Relaxed structures: Ga3P2As

Films of Ga3P2As with (100) faces were cut to different thicknesses. Each has the bulk's composition, and bare surfaces. Indices refer to the conventional cell of the ordered crystal (I-4m2). On the cubic axes of the simpler crystal in which P and As aren't told apart, (100) is of the type {110}. The in-plane lattice was held at the bulk's, and all atoms relaxed.

Ga3P2As (I-4m2), relaxed in LDA (Quantum ESPRESSO):
{"group": "I-4m2", "cell": {"a": 3.861, "c": 16.371}, "sites": [["As", "2d", 0, 0.5, 0.75], ["Ga", "2b", 0, 0, 0.5], ["Ga", "4e", 0, 0, 0.1625], ["P", "4f", 0, 0.5, 0.0813]]}

The (100) surface of Ga3P2As (I-4m2), 3.9 Å film, relaxed in LDA (Quantum ESPRESSO):
12
Lattice="3.8612 0 0 0 16.3702 0 0 0 14.9329" pbc="T T F"
As 0 11.907 5.279
Ga 1.931 11.081 6.434
P 0 1.535 6.69
Ga 0 13.755 6.775
Ga 1.931 0.367 7.142
P 0 6.373 7.202
P 1.931 14.558 7.731
Ga 0 8.552 7.791
Ga 1.931 5.57 8.158
P 1.931 9.72 8.242
Ga 0 2.896 8.499
As 1.931 3.722 9.654

The (100) surface of Ga3P2As (I-4m2), 5.8 Å film, relaxed in LDA (Quantum ESPRESSO):
18
Lattice="3.8612 0 0 0 16.3702 0 0 0 16.8659" pbc="T T F"
As 0 12.315 6.209
P 0 1.317 6.315
P 0 6.895 6.317
Ga 1.931 5.731 6.838
Ga 1.931 0.164 6.865
Ga 1.931 11.075 6.853
Ga 0 2.407 8.433
As 1.931 3.894 8.433
Ga 0 7.989 8.433
P 1.931 9.359 8.433
Ga 0 13.426 8.433
P 1.931 14.8 8.433
Ga 1.931 0.164 10.001
Ga 1.931 5.731 10.028
Ga 1.931 11.075 10.013
P 0 6.895 10.549
P 0 1.317 10.551
As 0 12.315 10.657

The (100) surface of Ga3P2As (I-4m2), 7.7 Å film, relaxed in LDA (Quantum ESPRESSO):
24
Lattice="3.8612 0 0 0 16.3702 0 0 0 18.7988" pbc="T T F"
As 0 12.28 6.233
P 0 1.276 6.256
P 0 6.974 6.315
Ga 1.931 0.192 6.933
Ga 1.931 5.836 6.888
Ga 1.931 11.111 7.011
Ga 0 2.527 8.237
Ga 0 13.519 8.344
As 1.931 3.972 8.386
Ga 0 8.078 8.387
P 1.931 14.859 8.484
P 1.931 9.413 8.565
P 0 1.228 10.234
P 0 6.674 10.315
As 0 12.157 10.413
Ga 1.931 16.263 10.411
Ga 1.931 5.334 10.455
Ga 1.931 10.712 10.561
Ga 0 2.926 11.787
Ga 0 8.377 11.866
Ga 0 14.021 11.911
P 1.931 9.461 12.543
P 1.931 15.159 12.483
As 1.931 4.095 12.566
